Relaxed structures: Sc2Si2O7

Biaxial strain was applied to Sc2Si2O7 in the (001) plane. Positive strain is tensile. The atoms and the rest of the lattice relaxed, so that the only stress is the imposed one.

Sc2Si2O7 (C2/m), -2% biaxial strain in the (001) plane, relaxed in PBEsol (VASP):
{"group": "C2/m", "cell": {"a": 6.357, "b": 8.332, "c": 4.786, "beta": 101.91}, "sites": [["O", "2c", 0, 0, 0.5], ["O", "4i", 0.1009, 0.5, 0.2792], ["O", "8j", 0.2387, 0.1612, 0.2162], ["Sc", "4g", 0, 0.308, 0], ["Si", "4i", 0.2311, 0, 0.4109]]}

Sc2Si2O7 (C2/m), -1% biaxial strain in the (001) plane, relaxed in PBEsol (VASP):
{"group": "C2/m", "cell": {"a": 6.421, "b": 8.417, "c": 4.744, "beta": 102.28}, "sites": [["O", "2c", 0, 0, 0.5], ["O", "4i", 0.1019, 0.5, 0.2788], ["O", "8j", 0.2377, 0.16, 0.2141], ["Sc", "4g", 0, 0.3087, 0], ["Si", "4i", 0.2286, 0, 0.4093]]}

Sc2Si2O7 (C2/m), +1% biaxial strain in the (001) plane, relaxed in PBEsol (VASP):
{"group": "C2/m", "cell": {"a": 6.551, "b": 8.587, "c": 4.661, "beta": 102.98}, "sites": [["O", "2c", 0, 0, 0.5], ["O", "4i", 0.1038, 0.5, 0.2787], ["O", "8j", 0.2352, 0.1577, 0.2098], ["Sc", "4g", 0, 0.3102, 0], ["Si", "4i", 0.2238, 0, 0.4055]]}

Sc2Si2O7 (C2/m), +2% biaxial strain in the (001) plane, relaxed in PBEsol (VASP):
{"group": "C2/m", "cell": {"a": 6.616, "b": 8.672, "c": 4.619, "beta": 103.31}, "sites": [["O", "2c", 0, 0, 0.5], ["O", "4i", 0.1047, 0.5, 0.2787], ["O", "8j", 0.2337, 0.1567, 0.2075], ["Sc", "4g", 0, 0.311, 0], ["Si", "4i", 0.2213, 0, 0.4035]]}

Sc2Si2O7 (C2/m), +2% biaxial strain in the (001) plane, other dimensions held, relaxed in PBEsol (VASP):
{"group": "C2/m", "cell": {"a": 6.616, "b": 8.672, "c": 4.707, "beta": 102.88}, "sites": [["O", "2c", 0, 0, 0.5], ["O", "4i", 0.1058, 0.5, 0.2804], ["O", "8j", 0.2337, 0.1564, 0.2084], ["Sc", "4g", 0, 0.3113, 0], ["Si", "4i", 0.2223, 0, 0.4049]]}
